Computed properties of Zn3Ta2NbF18 (Immm)

Zn3Ta2NbF18 was derived from ZnNbF6 (Fm-3m) by replacing 66.7% of the Nb by Ta in an ordered pattern.

Method
r2SCAN: meta-GGA DFT (VASP), gave the structure
PBEsol: plane-wave DFT (Quantum ESPRESSO), relaxed for itself
PET-MAD-S 1.6: machine-learned potential, relaxed for itself

Computing times, on virtual CPUs of a shared Intel Xeon server
Method | k-points | One run
r2SCAN (VASP) | 6×6×6 | not given
PBEsol (Quantum ESPRESSO) | 6×6×6 | 5.9 min on 16 CPUs
PET-MAD-S 1.6 | n/a | under 1 s on 1 CPU
One run is the wall time to compute the 24-atom cell from scratch, at fixed geometry with those k-points, plus any analysis of its bands, orbitals and charges, which differs between methods.

A machine-learned potential finds that this structure, once disturbed, distorts and gains at least 6 meV per atom. The density of states is a broadened average over interpolated bands, and can be 20% or more from the value at the Fermi level itself. The k-mesh alone can make changes of about 3% in the density of states, so its trend here is hardly resolved. A review of the runs doubts the density of states, as the average over energy may be far from the value at the Fermi level itself, and can even change the other way.

Structure
data_Zn3Ta2NbF18
_symmetry_space_group_name_H-M 'Immm'
_symmetry_Int_Tables_number 71
_cell_length_a 5.656
_cell_length_b 7.992
_cell_length_c 16.964
_cell_angle_alpha 90
_cell_angle_beta 90
_cell_angle_gamma 90
loop_
_atom_site_label
_atom_site_fract_x
_atom_site_fract_y
_atom_site_fract_z
F1 0.255 0 0.4144
F2 0.2521 0 0.0846
F3 0.2501 0 0.2511
F4 0 0.2542 0.1697
F5 0 0.2458 0.5
Zn1 0 0 0.1647
Zn2 0 0 0.5
Ta1 0 0.5 0.1678
Nb1 0.5 0 0

Properties
Property | Method and value
Formation energy (eV/atom) | r2SCAN gives −2.924, PBEsol gives −2.671, PET-MAD-S 1.6 gives −2.944
Volume per atom (Å³) | r2SCAN gives 15.98, PBEsol gives 15.92, PET-MAD-S 1.6 gives 15.97
Density of states within 0.4 eV of E_F (states/eV per atom) | r2SCAN gives 1.02, PBEsol gives 1.01

It has no band gap in r2SCAN, and the states at the Fermi level are mainly Ta d and Nb d.

Stability
At 0 K, PET-MAD-S 1.6 finds it unstable, with imaginary vibration at the zone centre (down to 53i cm⁻¹).